Crystal record: CoNbS4 (P-6m2)

CoNbS4 was derived from FeNbS4 (P-6m2; itself made from MoS2 by substitution) by replacing Fe by Co.

PBE+D3(BJ): plane-wave DFT (GPAW), gave the structure

Computing times, on virtual CPUs of a shared server
Method | k-points | One run
PBE+D3(BJ) (GPAW) | 13×13×3 | 1.9 min on 2 CPUs
r2SCAN+rVV10 (VASP) | 13×13×3 | not given
One run is the wall time to compute the 6-atom cell from scratch, at fixed geometry with those k-points, plus any analysis of its bands, orbitals and charges, which differs between methods.

A machine-learned potential finds that this structure, once disturbed, distorts and gains at least 11 meV per atom. The density of states is a broadened average over interpolated bands, and can be 20% or more from the value at the Fermi level itself. The properties listed below are for a state with no moment on Co. The formation energy's elemental references include the S8 molecule.

The crystal is hexagonal (P-6m2). Its primitive cell in extended XYZ format, in Å:
6
Lattice="2.8322 1.6352 0 -2.8322 1.6352 0 0 0 11.0893" pbc="T T T"
S 0.944 1.635 3.969
S -0.944 1.635 1.216
S 0.944 1.635 7.12
S -0.944 1.635 9.873
Co 0.944 1.635 0
Nb -0.944 1.635 5.545

Method | Formation energy (eV/atom) | Volume per atom (Å³) | Density of states at E_F (states/eV per atom)
PBE+D3(BJ) | −0.736 | 17.12 | 0.77

It has no band gap in PBE+D3(BJ), and the states at the Fermi level are mainly Co d, Nb d and S p.